Relaxed structures: Ca2PtAu

One point defect at a time was put into Ca2PtAu: Ca vacancy (next to 3 Au and 4 Pt); Ca-on-Au antisite; Pt-on-Au antisite. The perfect cell has 24 atoms. Its lattice was held, and the atoms relaxed.

A neutral Ca vacancy (next to 3 Au and 4 Pt) in Ca2PtAu (Amm2), 24-atom cell, relaxed in r2SCAN:
{"group": "Imm2", "cell": {"a": 8.955, "b": 11.864, "c": 10.787}, "sites": [["Au", "2a", 0, 0, 0.573], ["Au", "2b", 0, 0.5, 0.0832], ["Au", "4d", 0, 0.1656, 0.0701], ["Au", "4d", 0, 0.331, 0.583], ["Ca", "2b", 0, 0.5, 0.364], ["Ca", "4c", 0.2465, 0, 0.1324], ["Ca", "4d", 0, 0.1655, 0.3577], ["Ca", "4d", 0, 0.3367, 0.8601], ["Ca", "8e", 0.2467, 0.1648, 0.6454], ["Pt", "4c", 0.2468, 0.5, 0.919], ["Pt", "8e", 0.2431, 0.324, 0.4235]]}

A neutral Ca vacancy (next to 3 Au and 4 Pt) in Ca2PtAu (Amm2), 24-atom cell, relaxed in PBEsol:
{"group": "Imm2", "cell": {"a": 8.922, "b": 11.681, "c": 10.694}, "sites": [["Au", "2a", 0, 0, 0.4277], ["Au", "2b", 0, 0.5, 0.9178], ["Au", "4d", 0, 0.1624, 0.9324], ["Au", "4d", 0, 0.3299, 0.418], ["Ca", "2b", 0, 0.5, 0.6359], ["Ca", "4c", 0.2488, 0, 0.8658], ["Ca", "4d", 0, 0.1649, 0.6434], ["Ca", "4d", 0, 0.3357, 0.1401], ["Ca", "8e", 0.2478, 0.165, 0.3544], ["Pt", "4c", 0.2466, 0.5, 0.0793], ["Pt", "8e", 0.2433, 0.3241, 0.5756]]}

A neutral Ca-on-Au antisite in Ca2PtAu (Amm2), 24-atom cell, relaxed in r2SCAN:
{"group": "Imm2", "cell": {"a": 8.955, "b": 11.864, "c": 10.787}, "sites": [["Au", "2b", 0, 0.5, 0.0734], ["Au", "4d", 0, 0.1561, 0.0798], ["Au", "4d", 0, 0.3188, 0.5787], ["Ca", "2a", 0, 0, 0.5795], ["Ca", "2a", 0, 0, 0.8777], ["Ca", "2b", 0, 0.5, 0.3613], ["Ca", "4c", 0.2371, 0.5, 0.6411], ["Ca", "4d", 0, 0.1683, 0.3517], ["Ca", "4d", 0, 0.3205, 0.858], ["Ca", "8e", 0.2286, 0.3223, 0.1409], ["Pt", "4c", 0.2475, 0, 0.4287], ["Pt", "8e", 0.2476, 0.336, 0.4171]]}

A neutral Ca-on-Au antisite in Ca2PtAu (Amm2), 24-atom cell, relaxed in PBEsol:
{"group": "Imm2", "cell": {"a": 8.922, "b": 11.681, "c": 10.694}, "sites": [["Au", "2b", 0, 0.5, 0.9268], ["Au", "4d", 0, 0.1554, 0.9214], ["Au", "4d", 0, 0.3176, 0.4221], ["Ca", "2a", 0, 0, 0.1242], ["Ca", "2a", 0, 0, 0.4207], ["Ca", "2b", 0, 0.5, 0.6383], ["Ca", "4c", 0.2368, 0.5, 0.3589], ["Ca", "4d", 0, 0.1678, 0.6494], ["Ca", "4d", 0, 0.3216, 0.1419], ["Ca", "8e", 0.2284, 0.3226, 0.8583], ["Pt", "4c", 0.2474, 0, 0.5715], ["Pt", "8e", 0.2477, 0.3358, 0.5816]]}

A neutral Pt-on-Au antisite in Ca2PtAu (Amm2), 24-atom cell, relaxed in r2SCAN:
{"group": "Imm2", "cell": {"a": 8.955, "b": 11.864, "c": 10.787}, "sites": [["Au", "2a", 0, 0, 0.0791], ["Au", "4d", 0, 0.1639, 0.5786], ["Au", "4d", 0, 0.3313, 0.0791], ["Ca", "2a", 0, 0, 0.3589], ["Ca", "2b", 0, 0.5, 0.8543], ["Ca", "4c", 0.2476, 0.5, 0.1411], ["Ca", "4d", 0, 0.1645, 0.8604], ["Ca", "4d", 0, 0.3337, 0.3623], ["Ca", "8e", 0.2429, 0.3367, 0.6407], ["Pt", "2b", 0, 0.5, 0.5761], ["Pt", "4c", 0.2491, 0.5, 0.4202], ["Pt", "8e", 0.2494, 0.3333, 0.9214]]}

A neutral Pt-on-Au antisite in Ca2PtAu (Amm2), 24-atom cell, relaxed in PBEsol:
{"group": "Imm2", "cell": {"a": 8.922, "b": 11.681, "c": 10.694}, "sites": [["Au", "2b", 0, 0.5, 0.922], ["Au", "4d", 0, 0.1688, 0.9218], ["Au", "4d", 0, 0.3363, 0.4224], ["Ca", "2a", 0, 0, 0.146], ["Ca", "2b", 0, 0.5, 0.642], ["Ca", "4c", 0.2475, 0, 0.8584], ["Ca", "4d", 0, 0.1665, 0.6382], ["Ca", "4d", 0, 0.3353, 0.1403], ["Ca", "8e", 0.2431, 0.1636, 0.359], ["Pt", "2a", 0, 0, 0.4248], ["Pt", "4c", 0.2491, 0, 0.5785], ["Pt", "8e", 0.2494, 0.1665, 0.0776]]}

A neutral Pt-on-Au antisite in Ca2PtAu (Amm2), 24-atom cell, relaxed in r2SCAN+SOC:
{"group": "Imm2", "cell": {"a": 8.905, "b": 11.939, "c": 10.766}, "sites": [["Au", "2b", 0, 0.5, 0.9225], ["Au", "4d", 0, 0.1684, 0.9226], ["Au", "4d", 0, 0.336, 0.423], ["Ca", "2a", 0, 0, 0.1461], ["Ca", "2b", 0, 0.5, 0.6419], ["Ca", "4c", 0.2479, 0, 0.8582], ["Ca", "4d", 0, 0.1668, 0.6388], ["Ca", "4d", 0, 0.3354, 0.1402], ["Ca", "8e", 0.2433, 0.1638, 0.3589], ["Pt", "2a", 0, 0, 0.4266], ["Pt", "4c", 0.2487, 0, 0.5774], ["Pt", "8e", 0.2494, 0.1665, 0.0768]]}
